Relaxed structures: MoSeTe

Sheets with different numbers of (100) layers were taken from layered MoSeTe, stacked as in the bulk. Indices refer to the conventional cell of the ordered crystal (Cm). On the hexagonal axes of the simpler crystal in which Se and Te aren't told apart, (100) is of the type {0001}. Each sheet stands free in vacuum, and its atoms and in-plane lattice relaxed.

A sheet of MoSeTe (Cm), 1 layer, relaxed in PBE+D3(BJ) (VASP):
6
Lattice="5.8765 0 0 0 3.3923 0 0 0 16.5128" pbc="T T F"
Se 1.955 0 6.507
Se 4.894 1.696 6.507
Mo 3.914 0 8.131
Mo 0.976 1.696 8.131
Te 1.955 0 10.005
Te 4.894 1.696 10.005

A sheet of MoSeTe (Cm), 2 layers, relaxed in PBE+D3(BJ) (VASP):
12
Lattice="5.8559 0 0 0 3.3871 0 0 0 23.3368" pbc="T T F"
Se 1.951 0 6.479
Se 4.872 1.694 6.486
Mo 3.896 0 8.115
Mo 0.976 1.694 8.103
Te 1.937 0 9.993
Te 4.885 1.694 9.982
Te 3.913 0 13.108
Se 0.977 1.694 13.359
Mo 1.954 0 14.98
Mo 4.89 1.694 14.99
Se 3.904 0 16.6
Te 0.986 1.694 16.873
